Relaxed structures: MgZn2O3

In MgZn2O3, every Mg atom was replaced by Cu, Cd or Sn. Each began in the structure of MgZn2O3, and the atoms and the lattice relaxed within its symmetry.

CdZn2O3 (Imm2), relaxed in PBE (VASP):
{"group": "Imm2", "cell": {"a": 3.366, "b": 10.195, "c": 4.816}, "sites": [["Cd", "2b", 0, 0.5, 0.0058], ["O", "2a", 0, 0, 0.2051], ["O", "4d", 0, 0.3198, 0.2698], ["Zn", "4d", 0, 0.1699, 0.9998]]}

SnZn2O3 (Imm2), unstable to distortion according to a learned potential, relaxed in PBE (VASP):
{"group": "Imm2", "cell": {"a": 3.358, "b": 10.622, "c": 4.875}, "sites": [["O", "2a", 0, 0, 0.808], ["O", "4d", 0, 0.3099, 0.7251], ["Sn", "2b", 0, 0.5, 0.9855], ["Zn", "4d", 0, 0.1714, 0.0032]]}

CdZn2O3 (Imm2), held on the lattice of MgZn2O3, relaxed in PBE (VASP):
{"group": "Imm2", "cell": {"a": 3.278, "b": 9.799, "c": 4.599}, "sites": [["Cd", "2b", 0, 0.5, 0.9923], ["O", "2a", 0, 0, 0.7952], ["O", "4d", 0, 0.3186, 0.7271], ["Zn", "4d", 0, 0.17, 0.0042]]}
